Crystal record: Cd5S2Se2Te (C2/m)

The starting structure is that of CdSe (Fm-3m), with 2/5 of the Se replaced by S and 1/5 of the Se replaced by Te in one ordered arrangement.

PBEsol: plane-wave DFT (our DFT code), gave the structure
HSE06: hybrid DFT (our DFT code), at the PBEsol geometry
PET-OMAD-S: machine-learned potential, relaxed for itself

Computing times, on virtual CPUs of a shared Intel Xeon server
Method | k-points | One run
PBEsol (our DFT code) | 9×5×4 | 3.2 min on 1 CPU
OFR2 (VASP) | 9×5×4 | not given
r2SCAN (GPAW) | 9×5×4 | not given
HSE06 (our DFT code) | 9×5×4 | 2.3 min on 8 CPUs
PET-OMAD-S | n/a | under 1 s on 1 CPU
One run is the wall time to compute the 10-atom cell from scratch, at fixed geometry with those k-points, plus any analysis of its bands, orbitals and charges, which differs between methods.

A machine-learned potential finds that this structure, once disturbed, distorts and gains at least 14 meV per atom. The formation energy's elemental references include the S8 molecule. HSE06 tends to make a metal's bands too wide and its moments too large, so a GGA is often nearer to measurement. The density of states is a broadened average over interpolated bands, and can be 20% or more from the value at the Fermi level itself.

The crystal is monoclinic (C2/m). Its primitive cell in fractional coordinates:
a, b, c = 3.954, 6.894, 8.912 Å; α, β, γ = 83.04°, 77.18°, 106.66°
S 0.1953 0.2985 0.9078
S 0.8047 0.7015 0.0922
Se 0.5914 0.8942 0.7114
Se 0.4086 0.1058 0.2886
Cd 0.7221 0.8261 0.3819
Cd 0.2779 0.1739 0.6181
Cd 0.8772 0.5769 0.8224
Cd 0.5 0 0
Cd 0.1228 0.4231 0.1776
Te 0 0.5 0.5

Method | Formation energy (eV/atom) | Volume per atom (Å³) | Bulk modulus (GPa) | Density of states at E_F (states/eV per atom)
PBEsol | −0.451 | 22.24 | n/a | 0.13
HSE06 | n/a | n/a | n/a | 0.05
PET-OMAD-S | −0.441 | 22.30 | 62 | n/a

It has no band gap in PBEsol. It has none in HSE06 either.

At 0 K, PET-OMAD-S finds no imaginary vibration in a supercell of 40 atoms.